Relaxed structures: BaCaNb2O6

In BaCaNb2O6 at 10 GPa, every Nb atom was replaced by Ru, Hf or Ta. Each began in the structure of BaCaNb2O6, and the atoms and the lattice relaxed at 10 GPa within its symmetry.

BaCaRu2O6 (P4/mmm), at 10 GPa, spin-polarized, relaxed in r2SCAN (VASP):
{"group": "P4/mmm", "cell": {"a": 3.894, "c": 7.769}, "sites": [["Ba", "1c", 0.5, 0.5, 0], ["Ca", "1d", 0.5, 0.5, 0.5], ["O", "1a", 0, 0, 0], ["O", "1b", 0, 0, 0.5], ["O", "4i", 0, 0.5, 0.2672], ["Ru", "2g", 0, 0, 0.255]]}

BaCaRu2O6 (P4/mmm), at 10 GPa, spin-polarized, relaxed in PBEsol (VASP):
{"group": "P4/mmm", "cell": {"a": 3.865, "c": 7.701}, "sites": [["Ba", "1c", 0.5, 0.5, 0], ["Ca", "1d", 0.5, 0.5, 0.5], ["O", "1a", 0, 0, 0], ["O", "1b", 0, 0, 0.5], ["O", "4i", 0, 0.5, 0.2662], ["Ru", "2g", 0, 0, 0.2537]]}

BaCaHf2O6 (P4/mmm), at 10 GPa, relaxed in r2SCAN (VASP):
{"group": "P4/mmm", "cell": {"a": 4.048, "c": 8.09}, "sites": [["Ba", "1c", 0.5, 0.5, 0], ["Ca", "1d", 0.5, 0.5, 0.5], ["Hf", "2g", 0, 0, 0.2551], ["O", "1a", 0, 0, 0], ["O", "1b", 0, 0, 0.5], ["O", "4i", 0, 0.5, 0.2612]]}

BaCaHf2O6 (P4/mmm), at 10 GPa, relaxed in PBEsol (VASP):
{"group": "P4/mmm", "cell": {"a": 4.035, "c": 8.065}, "sites": [["Ba", "1c", 0.5, 0.5, 0], ["Ca", "1d", 0.5, 0.5, 0.5], ["Hf", "2g", 0, 0, 0.2545], ["O", "1a", 0, 0, 0], ["O", "1b", 0, 0, 0.5], ["O", "4i", 0, 0.5, 0.2604]]}

BaCaTa2O6 (P4/mmm), at 10 GPa, relaxed in r2SCAN (VASP):
{"group": "P4/mmm", "cell": {"a": 3.988, "c": 7.962}, "sites": [["Ba", "1c", 0.5, 0.5, 0], ["Ca", "1d", 0.5, 0.5, 0.5], ["O", "1a", 0, 0, 0], ["O", "1b", 0, 0, 0.5], ["O", "4i", 0, 0.5, 0.2611], ["Ta", "2g", 0, 0, 0.2551]]}

BaCaTa2O6 (P4/mmm), at 10 GPa, relaxed in PBEsol (VASP):
{"group": "P4/mmm", "cell": {"a": 3.971, "c": 7.928}, "sites": [["Ba", "1c", 0.5, 0.5, 0], ["Ca", "1d", 0.5, 0.5, 0.5], ["O", "1a", 0, 0, 0], ["O", "1b", 0, 0, 0.5], ["O", "4i", 0, 0.5, 0.2602], ["Ta", "2g", 0, 0, 0.2543]]}
